Ag3Li2Cd (P-3m1)

This crystal was built from AgCd (Pm-3m) by replacing 66.7% of the Cd by Li in an ordered pattern.

VASP relaxed the cell in PBEsol, with PBE PAW potentials (Li_sv, Ag, Cd), a 520 eV cutoff, Gaussian smearing of 0.1 eV.

Computing times, on virtual CPUs of a shared server
Method | k-points | One run
PBEsol (VASP) | 9×9×7 | 80 s on 1 CPU
One run is the wall time to compute the 6-atom cell from scratch, at fixed geometry with those k-points, plus any analysis of its bands, orbitals and charges, which differs between methods.

PBEsol: This metal's shear constants change too much with the k-mesh or smearing to give. The plasma energy is the unscreened one, from the bands' slopes on the Fermi surface, which was sampled on a fine grid of its own, and not on the k-mesh. It is not the plasmon's energy, which is shifted by transitions between bands. Among metals that have been measured, Drude fits to optical data mostly come within 10% of such values for simple and noble metals. They are up to about 40% lower for transition metals and their compounds, and lower still for strongly correlated ones. The mean over directions is a root mean square. The product ρλ of resistivity and mean free path follows from the Fermi surface alone, which was sampled on a fine grid of its own, and not on the k-mesh. It assumes one mean free path λ for all electrons, and gives neither ρ nor λ by itself. The smaller it is, the less resistivity a thin film's or wire's surfaces add. As a guide to real films it is rough: among metals that have been measured, fits to resistivity against thickness match it for some, and are larger for most, at times tenfold. The mean over directions is a harmonic one.

Formation energy (eV/atom): PBEsol gives −0.184
Volume per atom (Å³): PBEsol gives 16.22
Drude plasma energy (mean over directions), in eV: PBEsol gives 7.06
Resistivity times mean free path, ρλ (mean over directions), in 10⁻¹⁶ Ω m²: PBEsol gives 10.43

It has no band gap in PBEsol.

At 0 K, PBEsol finds no imaginary vibration at the zone centre. Its PBEsol energy of mixing from AgCd and AgLi in the Pm-3m structure is −35 meV/atom.

{"space_group": "P-3m1 (No. 164)", "abc_angstrom": [4.504, 4.504, 5.541], "angles": [90, 90, 120], "sites": [["Ag", "2d", 0.3333, 0.6667, 0.2094], ["Ag", "1b", 0, 0, 0.5], ["Li", "2d", 0.6667, 0.3333, 0.3028], ["Cd", "1a", 0, 0, 0]]}